Orthorhombic TaNbBi2O10 from first principles

This crystal was modelled from TaNbV2O10 (Amm2; itself made from Ta2O5 by substitution) by replacing V by Bi.

Method
We optimised the atoms and lattice with plane-wave r2SCAN, keeping the symmetry. For comparison we relaxed it with the hybrid HSE06 and PBEsol.

Computing times, on virtual CPUs of a shared AMD EPYC server
Method | k-points | One run
r2SCAN | 4×4×4 | 72 s on 1 CPU
PBEsol | 4×4×4 | 45 s on 1 CPU
r2SCAN+D3(BJ) | 4×4×4 | 59 s on 1 CPU
HSE06 | 3×3×3 | 2.2 min on 1 CPU
HISS | 3×3×3 | 2 min on 1 CPU
One run is the wall time to compute the 14-atom cell from scratch, at fixed geometry with those k-points, plus any analysis of its bands, orbitals and charges, which differs between methods. Semilocal runs correct the energies, forces and stresses of HSE06 and HISS for a coarse k-mesh, and a single run's time leaves them out.

Spin-orbit coupling is left out of the properties listed below, though the crystal holds Bi. The HSE06 k-mesh is coarse, which can put its gap about 0.05 eV off.

Structure
The crystal is orthorhombic (Amm2). Its primitive cell in fractional coordinates:
a, b, c = 7.226, 6.042, 6.042 Å; α, β, γ = 73.43°, 90°, 90°
O 0 0.0081 0.0081
O 0.7255 0.181 0.181
O 0.2745 0.181 0.181
O 0 0.1043 0.5232
O 0 0.5232 0.1043
O 0.5 0.5081 0.5081
O 0.2259 0.6812 0.6812
O 0.7741 0.6812 0.6812
O 0.5 0.604 0.0241
O 0.5 0.0241 0.604
Bi 0 0.7991 0.7991
Bi 0.5 0.2993 0.2993
Nb 0 0.2027 0.2027
Ta 0.5 0.7027 0.7027

Properties
Property | r2SCAN | HSE06 | PBEsol
Band gap (eV) | 1.90 | 3.10 | 1.41
Formation energy (eV/atom) | −1.704 | −1.579 | −1.605
Volume per atom (Å³) | 18.06 | 17.99 | 18.09
Bulk modulus (GPa) | n/a | 72 | n/a
Harmonic-mean electron mass (m_e) | 0.942 | 0.872 | 0.929

In r2SCAN the gap is indirect; the valence edge is mainly O p; the conduction edge is mainly O p and Bi s. The machine-learned potential SevenNet-0 disagrees on the bulk modulus, giving 35 GPa. The hybrid HISS in a DFT program disagrees on the band gap, giving 4.14 eV.

Stability
At 0 K, r2SCAN finds a vibration that is very soft or unstable, though HSE06 finds no imaginary vibration at the zone centre.